Relaxed structures: InScPt2Ga2

Hydrostatic pressure was applied to InScPt2Ga2. The atoms and the lattice relaxed at each pressure.

InScPt2Ga2 (P-3m1), unstable to distortion according to a learned potential, relaxed in PBEsol (VASP):
{"group": "P-3m1", "cell": {"a": 4.379, "c": 6.136}, "sites": [["Ga", "2d", "1/3", "2/3", 0.7828], ["In", "1b", 0, 0, 0.5], ["Pt", "2d", "1/3", "2/3", 0.2453], ["Sc", "1a", 0, 0, 0]]}

InScPt2Ga2 (P-3m1), unstable to distortion according to a learned potential, relaxed in MS-PBEl (VASP):
{"group": "P-3m1", "cell": {"a": 4.395, "c": 6.181}, "sites": [["Ga", "2d", "1/3", "2/3", 0.7793], ["In", "1b", 0, 0, 0.5], ["Pt", "2d", "1/3", "2/3", 0.2449], ["Sc", "1a", 0, 0, 0]]}

InScPt2Ga2 (P-3m1), at 2.5 GPa, relaxed in r2SCAN (VASP):
{"group": "P-3m1", "cell": {"a": 4.373, "c": 6.165}, "sites": [["Ga", "2d", "1/3", "2/3", 0.7805], ["In", "1b", 0, 0, 0.5], ["Pt", "2d", "1/3", "2/3", 0.244], ["Sc", "1a", 0, 0, 0]]}

InScPt2Ga2 (P-3m1), at 2.5 GPa, relaxed in PBEsol (VASP):
{"group": "P-3m1", "cell": {"a": 4.362, "c": 6.058}, "sites": [["Ga", "2d", "1/3", "2/3", 0.7814], ["In", "1b", 0, 0, 0.5], ["Pt", "2d", "1/3", "2/3", 0.2471], ["Sc", "1a", 0, 0, 0]]}

InScPt2Ga2 (P-3m1), at 5 GPa, relaxed in r2SCAN (VASP):
{"group": "P-3m1", "cell": {"a": 4.358, "c": 6.091}, "sites": [["Ga", "2d", "1/3", "2/3", 0.7792], ["In", "1b", 0, 0, 0.5], ["Pt", "2d", "1/3", "2/3", 0.2457], ["Sc", "1a", 0, 0, 0]]}

InScPt2Ga2 (P-3m1), at 5 GPa, relaxed in PBEsol (VASP):
{"group": "P-3m1", "cell": {"a": 4.347, "c": 5.99}, "sites": [["Ga", "2d", "1/3", "2/3", 0.7802], ["In", "1b", 0, 0, 0.5], ["Pt", "2d", "1/3", "2/3", 0.2486], ["Sc", "1a", 0, 0, 0]]}

InScPt2Ga2 (P-3m1), at 7.5 GPa, relaxed in r2SCAN (VASP):
{"group": "P-3m1", "cell": {"a": 4.344, "c": 6.027}, "sites": [["Ga", "2d", "1/3", "2/3", 0.7783], ["In", "1b", 0, 0, 0.5], ["Pt", "2d", "1/3", "2/3", 0.2471], ["Sc", "1a", 0, 0, 0]]}

InScPt2Ga2 (P-3m1), at 7.5 GPa, relaxed in PBEsol (VASP):
{"group": "P-3m1", "cell": {"a": 4.332, "c": 5.93}, "sites": [["Ga", "2d", "1/3", "2/3", 0.7795], ["In", "1b", 0, 0, 0.5], ["Pt", "2d", "1/3", "2/3", 0.25], ["Sc", "1a", 0, 0, 0]]}
